Relaxed structures: Cd3ZnSe3Te

Biaxial strain was applied to Cd3ZnSe3Te in the (010) plane. Positive strain is tensile. Indices refer to the conventional cell of the ordered crystal (Pm). The atoms and the rest of the lattice relaxed, so that the only stress is the imposed one.

Cd3ZnSe3Te (Pm), -0.8% biaxial strain in the (010) plane, relaxed in HSE06:
{"group": "Pm", "cell": {"a": 7.035, "b": 4.383, "c": 7.455, "beta": 90.28}, "sites": [["Cd", "1a", 0.505, 0, 0.3392], ["Cd", "1b", 0.006, 0.5, 0.1776], ["Cd", "1b", 0.4813, 0.5, 0.8304], ["Se", "1a", 0.3565, 0, 0.6659], ["Se", "1a", 0.8834, 0, 0.3434], ["Se", "1b", 0.3834, 0.5, 0.1733], ["Te", "1b", 0.882, 0.5, 0.8172], ["Zn", "1a", 0.0059, 0, 0.6529]]}

Cd3ZnSe3Te (Pm), -0.8% biaxial strain in the (010) plane, relaxed in PBEsol:
{"group": "Pm", "cell": {"a": 6.963, "b": 4.337, "c": 7.368, "beta": 90.27}, "sites": [["Cd", "1a", 0.5054, 0, 0.3401], ["Cd", "1b", 0.006, 0.5, 0.1769], ["Cd", "1b", 0.4818, 0.5, 0.8305], ["Se", "1a", 0.3554, 0, 0.6666], ["Se", "1a", 0.8836, 0, 0.3433], ["Se", "1b", 0.3836, 0.5, 0.1739], ["Te", "1b", 0.8823, 0.5, 0.8159], ["Zn", "1a", 0.0054, 0, 0.6528]]}

Cd3ZnSe3Te (Pm), -0.8% biaxial strain in the (010) plane, relaxed in r2SCAN:
{"group": "Pm", "cell": {"a": 7.022, "b": 4.373, "c": 7.433, "beta": 90.32}, "sites": [["Cd", "1a", 0.5056, 0, 0.3401], ["Cd", "1b", 0.0061, 0.5, 0.1773], ["Cd", "1b", 0.4812, 0.5, 0.8303], ["Se", "1a", 0.3547, 0, 0.6661], ["Se", "1a", 0.884, 0, 0.344], ["Se", "1b", 0.3838, 0.5, 0.1737], ["Te", "1b", 0.8823, 0.5, 0.8158], ["Zn", "1a", 0.0057, 0, 0.6528]]}

Cd3ZnSe3Te (Pm), -1.6% biaxial strain in the (010) plane, relaxed in HSE06:
{"group": "Pm", "cell": {"a": 6.978, "b": 4.42, "c": 7.395, "beta": 90.28}, "sites": [["Cd", "1a", 0.5043, 0, 0.3399], ["Cd", "1b", 0.005, 0.5, 0.1769], ["Cd", "1b", 0.4802, 0.5, 0.8312], ["Se", "1a", 0.3573, 0, 0.669], ["Se", "1a", 0.8844, 0, 0.3404], ["Se", "1b", 0.3843, 0.5, 0.1765], ["Te", "1b", 0.8825, 0.5, 0.8141], ["Zn", "1a", 0.0054, 0, 0.6521]]}

Cd3ZnSe3Te (Pm), -1.6% biaxial strain in the (010) plane, relaxed in PBEsol:
{"group": "Pm", "cell": {"a": 6.907, "b": 4.376, "c": 7.309, "beta": 90.27}, "sites": [["Cd", "1a", 0.5046, 0, 0.3412], ["Cd", "1b", 0.0049, 0.5, 0.1756], ["Cd", "1b", 0.4806, 0.5, 0.8318], ["Se", "1a", 0.3563, 0, 0.6703], ["Se", "1a", 0.8848, 0, 0.3397], ["Se", "1b", 0.3846, 0.5, 0.1776], ["Te", "1b", 0.8828, 0.5, 0.8122], ["Zn", "1a", 0.0048, 0, 0.6516]]}

Cd3ZnSe3Te (Pm), -1.6% biaxial strain in the (010) plane, relaxed in r2SCAN:
{"group": "Pm", "cell": {"a": 6.965, "b": 4.412, "c": 7.373, "beta": 90.32}, "sites": [["Cd", "1a", 0.5048, 0, 0.341], ["Cd", "1b", 0.005, 0.5, 0.1762], ["Cd", "1b", 0.48, 0.5, 0.8314], ["Se", "1a", 0.3557, 0, 0.6697], ["Se", "1a", 0.8851, 0, 0.3406], ["Se", "1b", 0.3848, 0.5, 0.1772], ["Te", "1b", 0.8827, 0.5, 0.8123], ["Zn", "1a", 0.0052, 0, 0.6517]]}

Cd3ZnSe3Te (Pm), -2.4% biaxial strain in the (010) plane, relaxed in HSE06:
{"group": "Pm", "cell": {"a": 6.922, "b": 4.459, "c": 7.335, "beta": 90.28}, "sites": [["Cd", "1a", 0.5037, 0, 0.3409], ["Cd", "1b", 0.0039, 0.5, 0.1757], ["Cd", "1b", 0.4789, 0.5, 0.8324], ["Se", "1a", 0.3582, 0, 0.6726], ["Se", "1a", 0.8856, 0, 0.3368], ["Se", "1b", 0.3854, 0.5, 0.1801], ["Te", "1b", 0.8829, 0.5, 0.8105], ["Zn", "1a", 0.0048, 0, 0.651]]}

Cd3ZnSe3Te (Pm), -2.4% biaxial strain in the (010) plane, relaxed in PBEsol:
{"group": "Pm", "cell": {"a": 6.851, "b": 4.417, "c": 7.249, "beta": 90.27}, "sites": [["Cd", "1a", 0.504, 0, 0.3429], ["Cd", "1b", 0.0037, 0.5, 0.1737], ["Cd", "1b", 0.4793, 0.5, 0.8337], ["Se", "1a", 0.3572, 0, 0.6748], ["Se", "1a", 0.886, 0, 0.3353], ["Se", "1b", 0.3857, 0.5, 0.1822], ["Te", "1b", 0.8832, 0.5, 0.8077], ["Zn", "1a", 0.0043, 0, 0.6497]]}

Cd3ZnSe3Te (Pm), -2.4% biaxial strain in the (010) plane, relaxed in r2SCAN:
{"group": "Pm", "cell": {"a": 6.908, "b": 4.453, "c": 7.313, "beta": 90.32}, "sites": [["Cd", "1a", 0.5041, 0, 0.3423], ["Cd", "1b", 0.0038, 0.5, 0.1746], ["Cd", "1b", 0.4788, 0.5, 0.8329], ["Se", "1a", 0.3566, 0, 0.6738], ["Se", "1a", 0.8863, 0, 0.3366], ["Se", "1b", 0.3859, 0.5, 0.1814], ["Te", "1b", 0.8832, 0.5, 0.8081], ["Zn", "1a", 0.0048, 0, 0.6501]]}

Cd3ZnSe3Te (Pm), -2.4% biaxial strain in the (010) plane, other dimensions held, relaxed in HSE06:
{"group": "Pm", "cell": {"a": 6.922, "b": 4.348, "c": 7.335, "beta": 90.28}, "sites": [["Cd", "1a", 0.5053, 0, 0.3403], ["Cd", "1b", 0.0055, 0.5, 0.1763], ["Cd", "1b", 0.4803, 0.5, 0.8314], ["Se", "1a", 0.3567, 0, 0.6681], ["Se", "1a", 0.8844, 0, 0.341], ["Se", "1b", 0.3843, 0.5, 0.1758], ["Te", "1b", 0.8818, 0.5, 0.8148], ["Zn", "1a", 0.0052, 0, 0.6524]]}

Cd3ZnSe3Te (Pm), -2.4% biaxial strain in the (010) plane, other dimensions held, relaxed in PBEsol:
{"group": "Pm", "cell": {"a": 6.851, "b": 4.301, "c": 7.249, "beta": 90.27}, "sites": [["Cd", "1a", 0.5059, 0, 0.3421], ["Cd", "1b", 0.0055, 0.5, 0.1746], ["Cd", "1b", 0.4808, 0.5, 0.8323], ["Se", "1a", 0.3554, 0, 0.6696], ["Se", "1a", 0.8847, 0, 0.3401], ["Se", "1b", 0.3845, 0.5, 0.1771], ["Te", "1b", 0.8819, 0.5, 0.8128], ["Zn", "1a", 0.0047, 0, 0.6515]]}

Cd3ZnSe3Te (Pm), -2.4% biaxial strain in the (010) plane, other dimensions held, relaxed in r2SCAN:
{"group": "Pm", "cell": {"a": 6.908, "b": 4.337, "c": 7.313, "beta": 90.32}, "sites": [["Cd", "1a", 0.506, 0, 0.3416], ["Cd", "1b", 0.0056, 0.5, 0.1753], ["Cd", "1b", 0.4803, 0.5, 0.8317], ["Se", "1a", 0.3549, 0, 0.6688], ["Se", "1a", 0.8851, 0, 0.3412], ["Se", "1b", 0.3847, 0.5, 0.1766], ["Te", "1b", 0.8819, 0.5, 0.813], ["Zn", "1a", 0.005, 0, 0.6518]]}
